Crystal record: LaNiPS (P4/nmm)

LaNiPS was derived from LaFePS (P4/nmm; itself made from LaFeAsO by substitution) by replacing Fe by Ni.

PBEsol: plane-wave DFT (VASP), gave the structure
MACE-MPA-0: machine-learned potential, relaxed for itself

Computing times, on virtual CPUs of a shared server
Method | k-points | One run
PBEsol (VASP) | 10×10×4 | 4.4 min on 4 CPUs
MACE-MPA-0 | n/a | under 1 s on 1 CPU
One run is the wall time to compute the 8-atom cell from scratch, at fixed geometry with those k-points, plus any analysis of its bands, orbitals and charges, which differs between methods.

A machine-learned potential finds that this structure, once disturbed, distorts and gains at least 64 meV per atom. The density of states is a broadened average over interpolated bands, and can be 20% or more from the value at the Fermi level itself. The properties listed below are for a state with no moment on Ni. The formation energy's elemental references include orthorhombic P and the S8 molecule.

{"space_group": "P4/nmm (No. 129, origin choice 1)", "abc_angstrom": [3.969, 3.969, 9.195], "angles": [90, 90, 90], "sites": [["P", "2c", 0, 0.5, 0.3797], ["S", "2a", 0, 0, 0], ["Ni", "2b", 0, 0, 0.5], ["La", "2c", 0.5, 0, 0.2308]]}

Property | Method and value
Formation energy (eV/atom) | PBEsol gives −1.194, MACE-MPA-0 gives −1.144
Volume per atom (Å³) | PBEsol gives 18.10, MACE-MPA-0 gives 19.30
Density of states at E_F (states/eV per atom) | PBEsol gives 0.67

It has no band gap in PBEsol.

At 0 K, MACE-MPA-0 finds it unstable, with imaginary vibration at the zone centre (down to 109i cm⁻¹).